Relaxed structures: Y2Ir4GaGe3

One point defect at a time was put into Y2Ir4GaGe3: Ge vacancy (4-fold site); Ga-on-Y antisite; Ir vacancy (site 3 of 3). The perfect cell has 30 atoms. Its lattice was held, and the atoms relaxed.

Y2Ir4GaGe3 (P-4m2), relaxed in r2SCAN:
{"group": "P-4m2", "cell": {"a": 4.163, "c": 10.22}, "sites": [["Ga", "1c", 0.5, 0.5, 0.5], ["Ge", "1d", 0, 0, 0.5], ["Ge", "2g", 0, 0.5, 0.1315], ["Ir", "1a", 0, 0, 0], ["Ir", "1b", 0.5, 0.5, 0], ["Ir", "2g", 0, 0.5, 0.3661], ["Y", "2g", 0, 0.5, 0.7502]]}

Y2Ir4GaGe3 (P-4m2), relaxed in PBEsol:
{"group": "P-4m2", "cell": {"a": 4.137, "c": 10.207}, "sites": [["Ga", "1c", 0.5, 0.5, 0.5], ["Ge", "1d", 0, 0, 0.5], ["Ge", "2g", 0, 0.5, 0.1319], ["Ir", "1a", 0, 0, 0], ["Ir", "1b", 0.5, 0.5, 0], ["Ir", "2g", 0, 0.5, 0.3658], ["Y", "2g", 0, 0.5, 0.7506]]}

A neutral Ge vacancy (4-fold site) in Y2Ir4GaGe3 (P-4m2), 30-atom cell, relaxed in r2SCAN:
{"group": "C222", "cell": {"a": 5.887, "b": 17.662, "c": 10.22}, "sites": [["Ga", "2c", 0, 0.5, 0.5], ["Ga", "4h", 0, 0.1657, 0.5], ["Ge", "4h", 0, 0.3427, 0.5], ["Ge", "4k", 0.25, 0.25, 0.131], ["Ge", "8l", 0.2442, 0.0814, 0.8573], ["Ir", "2a", 0, 0, 0], ["Ir", "2b", 0, 0.5, 0], ["Ir", "4g", 0, 0.1647, 0], ["Ir", "4g", 0, 0.3352, 0], ["Ir", "4k", 0.25, 0.25, 0.3731], ["Ir", "8l", 0.1769, 0.058, 0.6125], ["Y", "4k", 0.25, 0.25, 0.7499], ["Y", "8l", 0.2383, 0.4152, 0.2463]]}

A neutral Ge vacancy (4-fold site) in Y2Ir4GaGe3 (P-4m2), 30-atom cell, relaxed in PBEsol:
{"group": "C222", "cell": {"a": 5.851, "b": 17.552, "c": 10.207}, "sites": [["Ga", "2c", 0, 0.5, 0.5], ["Ga", "4h", 0, 0.1668, 0.5], ["Ge", "4h", 0, 0.343, 0.5], ["Ge", "4k", 0.25, 0.25, 0.1304], ["Ge", "8l", 0.2444, 0.0811, 0.855], ["Ir", "2a", 0, 0, 0], ["Ir", "2b", 0, 0.5, 0], ["Ir", "4g", 0, 0.164, 0], ["Ir", "4g", 0, 0.3359, 0], ["Ir", "4k", 0.25, 0.25, 0.3713], ["Ir", "8l", 0.1736, 0.0574, 0.6109], ["Y", "4k", 0.25, 0.25, 0.7526], ["Y", "8l", 0.2379, 0.4149, 0.2456]]}

A neutral Ga-on-Y antisite in Y2Ir4GaGe3 (P-4m2), 30-atom cell, relaxed in r2SCAN:
30
Lattice="4.163 4.163 0 -4.163 8.326 0 0 0 10.2197" pbc="T T T"
Ge -2.062 4.13 1.292
Ge 2.081 4.163 1.332
Ge -2.101 8.359 1.292
Y -0.018 6.255 2.478
Y 0.018 10.397 2.478
Ga 0 2.081 3.159
Ir -1.817 4.021 3.675
Ir -2.346 8.467 3.675
Ir 2.081 4.163 3.788
Ge 0 8.326 4.747
Ga -2.081 6.244 4.937
Ga 2.083 2.108 5.176
Ga 2.079 6.218 5.176
Ge 0.064 4.272 5.288
Ge -0.064 12.38 5.288
Ir -0.032 6.506 6.433
Ir 0.032 10.146 6.433
Ir 0 2.081 6.531
Y -1.988 4.184 7.669
Y 2.081 4.163 7.7
Y -2.175 8.305 7.669
Ge 0 2.081 8.906
Ge -0.002 6.264 8.851
Ge 0.002 10.388 8.851
Ir 2.092 2.096 10.17
Ir 0.012 4.174 10.184
Ir 4.151 4.152 10.184
Ir -2.081 6.244 10.21
Ir 2.071 6.23 10.17
Ir 0 8.326 10.21

A neutral Ga-on-Y antisite in Y2Ir4GaGe3 (P-4m2), 30-atom cell, relaxed in PBEsol:
30
Lattice="4.137 4.137 0 -4.137 8.2741 0 0 0 10.2069" pbc="T T T"
Ge -2.051 4.107 1.295
Ge -2.086 8.305 1.295
Ge 2.069 4.137 1.355
Y -0.023 6.221 2.47
Y 0.023 10.327 2.47
Ga 0 2.069 3.091
Ir -1.799 4.001 3.666
Ir -2.338 8.41 3.666
Ir 2.069 4.137 3.8
Ge 0 8.274 4.716
Ga -2.069 6.206 4.928
Ga 2.067 2.083 5.174
Ga 2.07 6.192 5.174
Ge 0.059 4.248 5.294
Ge -0.059 12.3 5.294
Ir -0.038 6.49 6.424
Ir 0.038 10.058 6.424
Ir 0 2.069 6.533
Y 2.069 4.137 7.693
Y -1.971 4.156 7.673
Y -2.167 8.255 7.673
Ge -0.001 6.224 8.83
Ge 0.001 10.324 8.83
Ge 0 2.069 8.896
Ir 2.08 2.086 10.162
Ir 0.015 4.15 10.177
Ir 4.122 4.124 10.177
Ir -2.069 6.206 10.191
Ir 2.057 6.188 10.162
Ir 0 8.274 10.193

A neutral Ir vacancy (site 3 of 3) in Y2Ir4GaGe3 (P-4m2), 30-atom cell, relaxed in r2SCAN:
29
Lattice="4.163 4.163 0 -4.163 8.326 0 0 0 10.2197" pbc="T T T"
Ge 2.081 4.163 1.308
Ge -2.091 4.184 1.364
Ge -2.072 8.305 1.364
Y 0 2.081 2.462
Y 0.016 6.24 2.596
Y -0.016 10.412 2.596
Ir 2.081 4.163 3.716
Ir 2.105 8.272 3.788
Ir -2.105 8.38 3.788
Ge -0.021 0.112 5.142
Ge 0.021 4.051 5.142
Ga -2.081 6.244 5.146
Ga 1.856 2.118 5.216
Ga 2.307 6.208 5.216
Ge 0 8.326 5.151
Ir 0.112 6.162 6.421
Ir -0.112 10.49 6.421
Y -2.044 8.278 7.617
Y 2.044 8.373 7.617
Y 2.081 4.163 7.71
Ge 0 2.081 8.837
Ge 0.005 6.248 8.838
Ge -0.005 10.403 8.838
Ir -0.017 4.164 10.188
Ir -2.081 6.244 10.192
Ir 2.08 6.266 10.206
Ir -4.146 8.325 10.188
Ir 0 8.326 10.2
Ir -2.08 10.386 10.206

A neutral Ir vacancy (site 3 of 3) in Y2Ir4GaGe3 (P-4m2), 30-atom cell, relaxed in PBEsol:
29
Lattice="4.137 4.137 0 -4.137 8.2741 0 0 0 10.2069" pbc="T T T"
Ge 2.069 4.137 1.304
Ge -2.073 4.153 1.371
Ge -2.064 8.258 1.371
Y 0 2.069 2.456
Y 0.017 6.199 2.577
Y -0.017 10.349 2.577
Ir 2.069 4.137 3.709
Ir 2.099 8.208 3.787
Ir -2.099 8.34 3.787
Ga -2.069 6.206 5.129
Ge 0 8.274 5.137
Ge -0.026 0.112 5.152
Ga 1.839 2.11 5.233
Ge 0.026 4.025 5.152
Ga 2.298 6.164 5.233
Ir 0.104 6.131 6.417
Ir -0.104 10.417 6.417
Y -2.029 8.222 7.615
Y 2.029 8.326 7.615
Y 2.069 4.137 7.71
Ge 0 2.069 8.771
Ge 0.005 6.208 8.825
Ge -0.005 10.34 8.825
Ir -0.017 4.129 10.166
Ir -2.069 6.206 10.186
Ir 2.077 6.228 10.184
Ir -4.12 8.282 10.166
Ir 0 8.274 10.195
Ir -2.077 10.32 10.184
